Pd5Ag2As (I4/mmm)

This crystal was built from Pd5Ag2Bi (I4/mmm) by replacing Bi by As.

How was it computed?
VASP relaxed the cell in r2SCAN, with PBE PAW potentials (As, Pd, Ag), a 450 eV cutoff, Gaussian smearing of 0.1 eV. A copy was also relaxed with PBEsol (VASP) and the machine-learned potential PET-MAD-S 1.6.

Computing times, on virtual CPUs of a shared Intel Xeon server
Method | k-points | One run
r2SCAN (VASP) | 10×10×10 | not given
r2SCAN (GPAW) | 10×10×10 | 18 min on 8 CPUs
PBEsol (VASP) | 10×10×10 | not given
SCAN+rVV10 (VASP) | 10×10×10 | not given
PET-MAD-S 1.6 | n/a | under 1 s on 1 CPU
PBEsol+DMFT (w2dynamics) | 8×8×8 | not given
One run is the wall time to compute the 8-atom cell from scratch, at fixed geometry with those k-points, plus any analysis of its bands, orbitals and charges, which differs between methods. DMFT's k-points and times are for primitive cells, which can have fewer atoms, and one run covers its bands and all the iterations of its loop.

The density of states is a broadened average over interpolated bands, and can be 20% or more from the value at the Fermi level itself.

Where are the atoms?
The crystal is tetragonal (I4/mmm). Its primitive cell in extended XYZ format, in Å:
8
Lattice="-4.2492 0 0 0 4.2492 0 2.1246 -2.1246 -6.9348" pbc="T T T"
Pd 0 0 0
Pd -2.125 0 -5.343
Pd 0 2.125 -1.591
Pd 0 2.125 -5.343
Pd -2.125 0 -1.591
Ag -2.125 2.125 -3.493
Ag 0 0 -3.442
As -2.125 2.125 0

What does the calculation predict?
Formation energy (eV/atom): r2SCAN gives −0.147, PBEsol gives −0.150, PET-MAD-S 1.6 gives −0.161
Volume per atom (Å³): r2SCAN gives 15.65, PBEsol gives 15.16, PET-MAD-S 1.6 gives 15.49
Bulk modulus (GPa): PET-MAD-S 1.6 gives 137
Density of states at E_F (states/eV per atom): r2SCAN gives 0.48, PBEsol gives 0.50

It has no band gap in r2SCAN, and the states at the Fermi level are mainly Pd d. Dynamical mean-field theory (PBEsol+DMFT in w2dynamics; U = 5.1 eV and J = 0.7 eV on Pd d; a static U of 2 eV on As p) describes the paramagnet at 600 K. Such results depend on U and J, and some true Mott insulators stay metals. The paramagnet is a Fermi liquid. It has a mass enhancement of 1.0 and no large unscreened d moment.

What is known of its stability?
At 0 K, PET-MAD-S 1.6 finds it unstable, with imaginary vibration in a supercell of 32 atoms (down to 38i cm⁻¹).